Tetragonal IrPdNi4Ge4Si2 from first principles

IrPdNi4Ge4Si2 was built from PdNi2Ge2Si (P4mm; itself made from PdNiGe by substitution) by replacing 50% of the Pd by Ir in an ordered pattern.

How was it computed?
Our DFT code relaxed the cell in r2SCAN, with our DFT code's soft PAW datasets, plane waves to 500 eV, Gaussian smearing of 0.1 eV. A copy was also relaxed with the hybrid HSE06 (our DFT code) and PBEsol (our DFT code).

Computing times, on virtual CPUs of a shared AMD EPYC server
Method | k-points | One run
r2SCAN (our DFT code) | 6×6×6 | 81 s on 1 CPU
PBEsol (our DFT code) | 6×6×6 | 51 s on 1 CPU
OFR2 (VASP) | 6×6×6 | not given
r2SCAN+rVV10 (our DFT code) | 6×6×6 | 52 s on 1 CPU
HSE06 (our DFT code) | 6×6×6 | 2.5 min on 8 CPUs
One run is the wall time to compute the 12-atom cell from scratch, at fixed geometry with those k-points, plus any analysis of its bands, orbitals and charges, which differs between methods.

The properties listed below are for a state with no moment on Ni. HSE06 tends to make a metal's bands too wide and its moments too large, so a GGA is often nearer to measurement. The density of states is a broadened average over interpolated bands, and can be 20% or more from the value at the Fermi level itself.

Where are the atoms?
The crystal is tetragonal (I4mm). Its primitive cell in extended XYZ format, in Å:
12
Lattice="-3.7997 3.7997 0 -3.7997 -3.7997 0 3.7997 0 5.7286" pbc="T T T"
Si 0 0 1.469
Si -3.8 0 1.469
Ni -5.7 -0.015 0.165
Ni -1.9 0.015 0.165
Ni -3.815 -1.9 0.165
Ni -3.785 1.9 0.165
Ge -1.9 -1.9 1.661
Ge -1.9 1.9 1.655
Ge 0 0 3.914
Ge -3.8 0 3.914
Ir -1.9 -1.9 4.091
Pd -1.9 1.9 4.08

What does the calculation predict?
Property | r2SCAN | HSE06 | PBEsol
Formation energy (eV/atom) | −0.152 | −0.216 | −0.252
Volume per atom (Å³) | 13.78 | 13.70 | 13.64
Bulk modulus (GPa) | 157 | 159 | 161
Density of states within 0.4 eV of E_F (states/eV per atom) | 0.45 | 0.33 | 0.48
Shear modulus (GPa) | 54 | 42 | 53

It has no band gap in r2SCAN. It has none in HSE06 either.

What is known of its stability?
At 0 K, PBEsol finds no imaginary vibration at the zone centre, though the machine-learned potential MACE-MPA-0 finds a vibration that is very soft or unstable. Its r2SCAN energy of mixing from PdNi2Ge2Si and IrNi2Ge2Si in the P4mm structure is −4 meV/atom.